Computed properties of SnReTe4 (P2/m)

This crystal was derived from SnMoSe4 (P2/m; itself made from SnS2 by substitution) by replacing Mo by Re, then replacing Se by Te.

Method
rev-vdW-DF2: plane-wave DFT (VASP), gave the structure
r2SCAN: meta-GGA DFT (GPAW), at the rev-vdW-DF2 geometry

Computing times, on virtual CPUs of a shared server
Method | k-points | One run
rev-vdW-DF2 (VASP) | 7×10×5 | not given
r2SCAN (GPAW) | 7×10×5 | 8.1 min on 8 CPUs
One run is the wall time to compute the 6-atom cell from scratch, at fixed geometry with those k-points, plus any analysis of its bands, orbitals and charges, which differs between methods.

A machine-learned potential finds that this structure, once disturbed, distorts and gains at least 48 meV per atom. The density of states is a broadened average over interpolated bands, and can be 20% or more from the value at the Fermi level itself.

Properties
Method | Formation energy (eV/atom) | Volume per atom (Å³) | Density of states at E_F (states/eV per atom)
rev-vdW-DF2 | 0.030 | 28.13 | 0.49
r2SCAN | n/a | n/a | 0.41

It has no band gap in rev-vdW-DF2, and the states at the Fermi level are mainly Re d and Te p.

Stability
In rev-vdW-DF2 it is unstable against its elements.

Structure
Monoclinic, P2/m (No. 10), with a = 6.049 Å, b = 3.639 Å, c = 7.715 Å, β = 96.5°
Te 2m (0.258, 0, 0.356), 2n (0.718, 1/2, 0.209)
Re 1f (0, 1/2, 1/2)
Sn 1a (0, 0, 0)